Relaxed structures: AgAl7

In AgAl7, every Ag atom was replaced by Cu or Pt. Each began in the structure of AgAl7, and the atoms and the lattice relaxed within its symmetry.

AgAl7 (Fm-3m), relaxed in LDA (GPAW):
{"group": "Fm-3m", "cell": {"a": 7.972}, "sites": [["Ag", "4a", 0, 0, 0], ["Al", "4b", 0, 0, 0.5], ["Al", "24d", 0, 0.25, 0.25]]}

AgAl7 (Fm-3m), relaxed in vdW-DF3-opt1 (Quantum ESPRESSO):
{"group": "Fm-3m", "cell": {"a": 8.062}, "sites": [["Ag", "4a", 0, 0, 0], ["Al", "4b", 0, 0, 0.5], ["Al", "24d", 0, 0.25, 0.25]]}

CuAl7 (Fm-3m), relaxed in vdW-DF3-opt1 (Quantum ESPRESSO):
{"group": "Fm-3m", "cell": {"a": 7.91}, "sites": [["Al", "4b", 0, 0, 0.5], ["Al", "24d", 0, 0.25, 0.25], ["Cu", "4a", 0, 0, 0]]}

PtAl7 (Fm-3m), relaxed in PBEsol (our DFT code):
{"group": "Fm-3m", "cell": {"a": 7.897}, "sites": [["Al", "4b", 0, 0, 0.5], ["Al", "24d", 0, 0.25, 0.25], ["Pt", "4a", 0, 0, 0]]}

PtAl7 (Fm-3m), relaxed in LDA (GPAW):
{"group": "Fm-3m", "cell": {"a": 7.842}, "sites": [["Al", "4b", 0, 0, 0.5], ["Al", "24d", 0, 0.25, 0.25], ["Pt", "4a", 0, 0, 0]]}

PtAl7 (Fm-3m), relaxed in vdW-DF3-opt1 (Quantum ESPRESSO):
{"group": "Fm-3m", "cell": {"a": 7.914}, "sites": [["Al", "4b", 0, 0, 0.5], ["Al", "24d", 0, 0.25, 0.25], ["Pt", "4a", 0, 0, 0]]}

PtAl7 (Fm-3m), relaxed in r2SCAN+SOC (our DFT code):
{"group": "Fm-3m", "cell": {"a": 7.88}, "sites": [["Al", "4b", 0, 0, 0.5], ["Al", "24d", 0, 0.25, 0.25], ["Pt", "4a", 0, 0, 0]]}

CuAl7 (Fm-3m), held on the lattice of AgAl7, relaxed in r2SCAN (our DFT code):
{"group": "Fm-3m", "cell": {"a": 8.02}, "sites": [["Al", "4b", 0, 0, 0.5], ["Al", "24d", 0, 0.25, 0.25], ["Cu", "4a", 0, 0, 0]]}

CuAl7 (Fm-3m), held on the lattice of AgAl7, relaxed in PBEsol (our DFT code):
{"group": "Fm-3m", "cell": {"a": 8.035}, "sites": [["Al", "4b", 0, 0, 0.5], ["Al", "24d", 0, 0.25, 0.25], ["Cu", "4a", 0, 0, 0]]}

CuAl7 (Fm-3m), held on the lattice of AgAl7, relaxed in LDA (GPAW):
{"group": "Fm-3m", "cell": {"a": 7.972}, "sites": [["Al", "4b", 0, 0, 0.5], ["Al", "24d", 0, 0.25, 0.25], ["Cu", "4a", 0, 0, 0]]}

CuAl7 (Fm-3m), held on the lattice of AgAl7, relaxed in vdW-DF3-opt1 (Quantum ESPRESSO):
{"group": "Fm-3m", "cell": {"a": 8.062}, "sites": [["Al", "4b", 0, 0, 0.5], ["Al", "24d", 0, 0.25, 0.25], ["Cu", "4a", 0, 0, 0]]}

CuAl7 (Fm-3m), held on the lattice of AgAl7, relaxed in r2SCAN+SOC (our DFT code):
{"group": "Fm-3m", "cell": {"a": 8.019}, "sites": [["Al", "4b", 0, 0, 0.5], ["Al", "24d", 0, 0.25, 0.25], ["Cu", "4a", 0, 0, 0]]}
